Relaxed structures: Li2CuAs

One point defect at a time was put into Li2CuAs: Li vacancy (site 2 of 2); Cu vacancy. The perfect cell has 32 atoms. Its lattice was held, and the atoms relaxed.

Li2CuAs (P-3m1), relaxed in PBEsol:
{"group": "P-3m1", "cell": {"a": 4.123, "c": 7.891}, "sites": [["As", "2d", "1/3", "2/3", 0.2498], ["Cu", "2c", 0, 0, 0.2507], ["Li", "2d", "1/3", "2/3", 0.585], ["Li", "2d", "1/3", "2/3", 0.9148]]}

A neutral Li vacancy (site 2 of 2) in Li2CuAs (P-3m1), 32-atom cell, relaxed in PBEsol:
{"group": "P3m1", "cell": {"a": 8.246, "c": 7.891}, "sites": [["As", "1a", 0, 0, 0.247], ["As", "1b", "1/3", "2/3", 0.7258], ["As", "3d", 0.3337, 0.1669, 0.7524], ["As", "3d", 0.5009, 0.0018, 0.254], ["Cu", "1c", "2/3", "1/3", 0.2705], ["Cu", "1c", "2/3", "1/3", 0.7683], ["Cu", "3d", 0.1662, 0.3323, 0.7391], ["Cu", "3d", 0.1669, 0.3338, 0.2422], ["Li", "1a", 0, 0, 0.5858], ["Li", "1a", 0, 0, 0.9174], ["Li", "1b", "1/3", "2/3", 0.3895], ["Li", "3d", 0.0498, 0.5249, 0.931], ["Li", "3d", 0.3281, 0.1641, 0.4147], ["Li", "3d", 0.35, 0.175, 0.0835], ["Li", "3d", 0.5031, 0.0063, 0.5867]]}

A neutral Li vacancy (site 2 of 2) in Li2CuAs (P-3m1), 32-atom cell, relaxed in r2SCAN:
{"group": "P3m1", "cell": {"a": 8.305, "c": 7.927}, "sites": [["As", "1a", 0, 0, 0.7267], ["As", "1c", "2/3", "1/3", 0.2476], ["As", "3d", 0.0002, 0.5001, 0.752], ["As", "3d", 0.1678, 0.3356, 0.2541], ["Cu", "1b", "1/3", "2/3", 0.2678], ["Cu", "1b", "1/3", "2/3", 0.7648], ["Cu", "3d", 0.3328, 0.1664, 0.2429], ["Cu", "3d", 0.3343, 0.1672, 0.7407], ["Li", "1a", 0, 0, 0.3871], ["Li", "1c", "2/3", "1/3", 0.5867], ["Li", "1c", "2/3", "1/3", 0.9165], ["Li", "3d", 0.0153, 0.5077, 0.0841], ["Li", "3d", 0.1423, 0.2847, 0.9303], ["Li", "3d", 0.1688, 0.3376, 0.5878], ["Li", "3d", 0.5018, 0.0036, 0.414]]}

A neutral Cu vacancy in Li2CuAs (P-3m1), 32-atom cell, relaxed in PBEsol:
{"group": "P3m1", "cell": {"a": 8.246, "c": 7.891}, "sites": [["As", "1b", "1/3", "2/3", 0.25], ["As", "1c", "2/3", "1/3", 0.75], ["As", "3d", 0.1664, 0.3329, 0.75], ["As", "3d", 0.3301, 0.1651, 0.25], ["Cu", "1a", 0, 0, 0.7499], ["Cu", "3d", 0.0005, 0.5003, 0.75], ["Cu", "3d", 0.5011, 0.0022, 0.25], ["Li", "1b", "1/3", "2/3", 0.5808], ["Li", "1b", "1/3", "2/3", 0.9193], ["Li", "1c", "2/3", "1/3", 0.0933], ["Li", "1c", "2/3", "1/3", 0.4067], ["Li", "3d", 0.1594, 0.3188, 0.4111], ["Li", "3d", 0.1594, 0.3188, 0.089], ["Li", "3d", 0.3386, 0.1693, 0.9173], ["Li", "3d", 0.3387, 0.1693, 0.5827]]}

A neutral Cu vacancy in Li2CuAs (P-3m1), 32-atom cell, relaxed in r2SCAN:
{"group": "P-6m2", "cell": {"a": 8.305, "c": 7.927}, "sites": [["As", "1c", "1/3", "2/3", 0], ["As", "1f", "2/3", "1/3", 0.5], ["As", "3j", 0.3324, 0.1662, 0], ["As", "3k", 0.1664, 0.3328, 0.5], ["Cu", "1b", 0, 0, 0.5], ["Cu", "3j", 0.5008, 0.0016, 0], ["Cu", "3k", 0.0006, 0.5003, 0.5], ["Li", "2h", "1/3", "2/3", 0.3311], ["Li", "2i", "2/3", "1/3", 0.156], ["Li", "6n", 0.1583, 0.3165, 0.1598], ["Li", "6n", 0.3386, 0.1693, 0.3335]]}
